Relaxed structures: ScBi2FeO6

A uniaxial stress strained ScBi2FeO6 along [0001]. Positive strain is tensile. The atoms and the rest of the lattice relaxed, so that the only stress is the imposed one.

ScBi2FeO6 (R3), -1.5% uniaxial strain along [0001], spin-polarized, not the ground state, relaxed in PBEsol:
{"group": "R3", "cell": {"a": 5.656, "c": 13.858}, "sites": [["Bi", "3a", 0, 0, 0], ["Bi", "3a", 0, 0, 0.5029], ["Fe", "3a", 0, 0, 0.7766], ["O", "9b", 0.0146, 0.429, 0.049], ["O", "9b", 0.027, 0.5976, 0.547], ["Sc", "3a", 0, 0, 0.2785]]}

ScBi2FeO6 (R3), -0.75% uniaxial strain along [0001], spin-polarized, not the ground state, relaxed in PBEsol:
{"group": "R3", "cell": {"a": 5.648, "c": 13.964}, "sites": [["Bi", "3a", 0, 0, 0.502], ["Bi", "3a", 0, 0, 0.9992], ["Fe", "3a", 0, 0, 0.7769], ["O", "9b", 0.0144, 0.4295, 0.0492], ["O", "9b", 0.0266, 0.597, 0.5472], ["Sc", "3a", 0, 0, 0.2788]]}

ScBi2FeO6 (R3), +0.75% uniaxial strain along [0001], spin-polarized, not the ground state, relaxed in PBEsol:
{"group": "R3", "cell": {"a": 5.634, "c": 14.175}, "sites": [["Bi", "3a", 0, 0, 0.5002], ["Bi", "3a", 0, 0, 0.9975], ["Fe", "3a", 0, 0, 0.7774], ["O", "9b", 0.0139, 0.4303, 0.0496], ["O", "9b", 0.0258, 0.5957, 0.5476], ["Sc", "3a", 0, 0, 0.2794]]}

ScBi2FeO6 (R3), +1.5% uniaxial strain along [0001], spin-polarized, not the ground state, relaxed in PBEsol:
{"group": "R3", "cell": {"a": 5.627, "c": 14.281}, "sites": [["Bi", "3a", 0, 0, 0.4993], ["Bi", "3a", 0, 0, 0.9966], ["Fe", "3a", 0, 0, 0.7776], ["O", "9b", 0.0137, 0.4307, 0.0498], ["O", "9b", 0.0254, 0.5951, 0.5478], ["Sc", "3a", 0, 0, 0.2797]]}

ScBi2FeO6 (R3), +1.5% uniaxial strain along [0001], other dimensions held, spin-polarized, not the ground state, relaxed in PBEsol:
{"group": "R3", "cell": {"a": 5.641, "c": 14.281}, "sites": [["Bi", "3a", 0, 0, 0.499], ["Bi", "3a", 0, 0, 0.9962], ["Fe", "3a", 0, 0, 0.7774], ["O", "9b", 0.0138, 0.4313, 0.05], ["O", "9b", 0.0254, 0.5949, 0.5479], ["Sc", "3a", 0, 0, 0.2796]]}
